Crystal record: SnIn2Se4 (I-4m2)

SnIn2Se4 was derived from SnSb2Se4 (I-4m2; itself made from GeSb2Te4 by substitution) by replacing Sb by In.

We optimised the atoms and lattice with plane-wave PBEsol in VASP, keeping the symmetry. For comparison we relaxed it with the machine-learned potential PET-OMat-S.

Computing times, on virtual CPUs of a shared server
Method | k-points | One run
PBEsol (VASP) | 9×9×9 | 3.5 min on 1 CPU
PET-OMat-S | n/a | under 1 s on 1 CPU
One run is the wall time to compute the 7-atom cell from scratch, at fixed geometry with those k-points, plus any analysis of its bands, orbitals and charges, which differs between methods.

A machine-learned potential finds that this structure, once disturbed, distorts and gains at least 75 meV per atom. The density of states is a broadened average over interpolated bands, and can be 20% or more from the value at the Fermi level itself.

Tetragonal, I-4m2 (No. 119), with a = 5.711 Å, c = 10.995 Å
Se 4f (1/2, 0, 0.0037), 4e (0, 0, 0.2543)
Sn 2a (0, 0, 0)
In 2b (0, 0, 1/2), 2d (1/2, 0, 1/4)

At 0 K, PET-OMat-S finds it unstable, with imaginary vibration at the zone centre (down to 73i cm⁻¹).

Method | Formation energy (eV/atom) | Volume per atom (Å³) | Density of states at E_F (states/eV per atom)
PBEsol | −0.385 | 25.62 | 0.26
PET-OMat-S | −0.392 | 27.48 | n/a

It has no band gap in PBEsol.